Tetragonal PbWSe4 from first principles

This crystal was built from PbWO4 (P-1) by replacing O by Se.

How was it computed?
Structure relaxed by PBEsol in our DFT code. Also run on that structure: the hybrid HSE06@PBE (GPAW). Relaxed separately: the machine-learned potential PET-OMAD-S.

Computing times, on virtual CPUs of a shared Intel Xeon (Granite Rapids) server
Method | k-points | One run
PBEsol (our DFT code) | 4×4×4 | 81 s on 1 CPU
r2SCAN+rVV10 (our DFT code) | 4×4×4 | 66 s on 1 CPU
HSE06@PBE (GPAW) | 3×3×3 | not given
PET-OMAD-S | n/a | under 1 s on 1 CPU
One run is the wall time to compute the 12-atom cell from scratch, at fixed geometry with those k-points, plus any analysis of its bands, orbitals and charges, which differs between methods.

A machine-learned potential finds that this structure, once disturbed, distorts and gains at least 25 meV per atom. Spin-orbit coupling is left out of the properties listed below, though the crystal holds Pb and W.

What does the calculation predict?
Property | Method and value
Band gap (eV) | PBEsol gives 0.26, HSE06@PBE gives 0.84
Formation energy (eV/atom) | PBEsol gives −0.174
Volume per atom (Å³) | PBEsol gives 27.88, PET-OMAD-S gives 27.88
Bulk modulus (GPa) | PBEsol gives 36, PET-OMAD-S gives 37

r2SCAN+rVV10 in our DFT code disagrees on the formation energy, giving −0.295 eV/atom. Local-orbital PBE in the program CP2K has no result, as it relaxes the crystal to another structure.

What is known of its stability?
At 0 K, PBEsol finds no imaginary vibration at the zone centre.

Where are the atoms?
{"space_group": "I41/a (No. 88, origin choice 1)", "abc_angstrom": [6.364, 6.364, 16.521], "angles": [90, 90, 90], "sites": [["Se", "16f", 0.2718, 0.1342, 0.0785], ["W", "4a", 0, 0, 0], ["Pb", "4b", 0, 0, 0.5]]}

Pb has 8 Se at 3.03 to 3.30 Å; W has 4 Se at 2.32 Å.